Relaxed structures: LuIrSn

Films of LuIrSn with (10-10) faces were cut to different thicknesses. Each has the bulk's composition, and bare surfaces. The in-plane lattice was held at the bulk's, and all atoms relaxed.

LuIrSn (P-62m), relaxed in r2SCAN:
{"group": "P-62m", "cell": {"a": 7.471, "c": 3.759}, "sites": [["Ir", "1a", 0, 0, 0], ["Ir", "2d", "1/3", "2/3", 0.5], ["Lu", "3f", 0, 0.4024, 0], ["Sn", "3g", 0, 0.7345, 0.5]]}

LuIrSn (P-62m), relaxed in PBEsol:
{"group": "P-62m", "cell": {"a": 7.434, "c": 3.721}, "sites": [["Ir", "1a", 0, 0, 0], ["Ir", "2d", "1/3", "2/3", 0.5], ["Lu", "3f", 0, 0.4026, 0], ["Sn", "3g", 0, 0.7342, 0.5]]}

The (10-10) surface of LuIrSn (P-62m), 6.4 Å film, relaxed in r2SCAN:
9
Lattice="7.4703 0 0 0 3.7601 0 0 0 18.1846" pbc="T T F"
Lu 2.036 0 6.63
Sn 4.754 1.88 7.126
Ir 0.064 1.88 7.181
Ir 3.805 0 9.092
Lu 6.73 0 9.092
Sn 1.904 1.88 9.092
Ir 0.064 1.88 11.004
Sn 4.754 1.88 11.058
Lu 2.036 0 11.554

The (10-10) surface of LuIrSn (P-62m), 6.4 Å film, relaxed in PBEsol:
9
Lattice="7.4343 0 0 0 3.7209 0 0 0 18.1846" pbc="T T F"
Lu 2.02 0 6.636
Sn 4.733 1.86 7.137
Ir 0.058 1.86 7.182
Ir 3.799 0 9.092
Lu 6.706 0 9.092
Sn 1.893 1.86 9.092
Ir 0.058 1.86 11.003
Sn 4.733 1.86 11.047
Lu 2.02 0 11.548

The (10-10) surface of LuIrSn (P-62m), 12.9 Å film, relaxed in r2SCAN:
18
Lattice="7.4703 0 0 0 3.7601 0 0 0 24.6228" pbc="T T F"
Lu 2.033 0 6.677
Sn 4.739 1.88 7.054
Ir 0.042 1.88 7.163
Ir 3.769 0 9.039
Lu 6.733 0 9.063
Sn 1.819 1.88 9.164
Sn 4.729 1.88 10.76
Ir 0.025 1.88 11.248
Lu 2.256 0 11.726
Lu 5.991 0 12.896
Ir 3.76 1.88 13.375
Sn 0.994 1.88 13.863
Sn 5.554 1.88 15.458
Ir 0.034 0 15.584
Lu 2.998 0 15.56
Ir 3.777 1.88 17.46
Sn 1.004 1.88 17.569
Lu 5.768 0 17.946

The (10-10) surface of LuIrSn (P-62m), 12.9 Å film, relaxed in PBEsol:
18
Lattice="7.4343 0 0 0 3.7209 0 0 0 24.6228" pbc="T T F"
Lu 2.012 0 6.7
Sn 4.725 1.86 7.078
Ir 0.035 1.86 7.183
Ir 3.758 0 9.034
Lu 6.708 0 9.088
Sn 1.809 1.86 9.185
Sn 4.708 1.86 10.768
Ir 0.022 1.86 11.255
Lu 2.243 0 11.726
Lu 5.96 0 12.897
Ir 3.739 1.86 13.367
Sn 0.991 1.86 13.855
Sn 5.526 1.86 15.438
Lu 2.991 0 15.535
Ir 0.04 0 15.588
Ir 3.753 1.86 17.44
Sn 1.008 1.86 17.545
Lu 5.729 0 17.922

The (10-10) surface of LuIrSn (P-62m), 19.3 Å film, relaxed in r2SCAN:
27
Lattice="7.4703 0 0 0 3.7601 0 0 0 31.061" pbc="T T F"
Lu 2.027 0 6.662
Ir 0.034 1.88 7.14
Sn 4.731 1.88 7.053
Ir 3.758 0 9.038
Lu 6.726 0 9.045
Sn 1.807 1.88 9.146
Sn 4.738 1.88 10.75
Ir 0.017 1.88 11.226
Lu 2.261 0 11.694
Lu 5.976 0 12.912
Ir 3.749 1.88 13.378
Sn 0.994 1.88 13.814
Ir 0.013 0 15.53
Lu 3.016 0 15.53
Sn 5.507 1.88 15.53
Sn 0.994 1.88 17.247
Ir 3.749 1.88 17.683
Lu 5.976 0 18.149
Lu 2.261 0 19.367
Ir 0.017 1.88 19.835
Sn 4.738 1.88 20.311
Sn 1.807 1.88 21.915
Ir 3.758 0 22.023
Lu 6.726 0 22.016
Ir 0.034 1.88 23.921
Sn 4.731 1.88 24.008
Lu 2.027 0 24.399

The (10-10) surface of LuIrSn (P-62m), 19.3 Å film, relaxed in PBEsol:
27
Lattice="7.4343 0 0 0 3.7209 0 0 0 31.061" pbc="T T F"
Lu 2.001 0 6.698
Sn 4.718 1.86 7.091
Ir 0.027 1.86 7.177
Ir 3.747 0 9.042
Lu 6.7 0 9.087
Sn 1.798 1.86 9.182
Sn 4.713 1.86 10.773
Ir 0.014 1.86 11.246
Lu 2.249 0 11.712
Lu 5.944 0 12.928
Ir 3.733 1.86 13.386
Sn 0.993 1.86 13.819
Ir 0.016 0 15.53
Lu 3.007 0 15.53
Sn 5.478 1.86 15.53
Sn 0.993 1.86 17.242
Ir 3.733 1.86 17.675
Lu 5.944 0 18.133
Lu 2.249 0 19.349
Ir 0.014 1.86 19.815
Sn 4.713 1.86 20.288
Sn 1.798 1.86 21.879
Ir 3.747 0 22.019
Lu 6.7 0 21.974
Ir 0.027 1.86 23.884
Sn 4.718 1.86 23.97
Lu 2.001 0 24.363
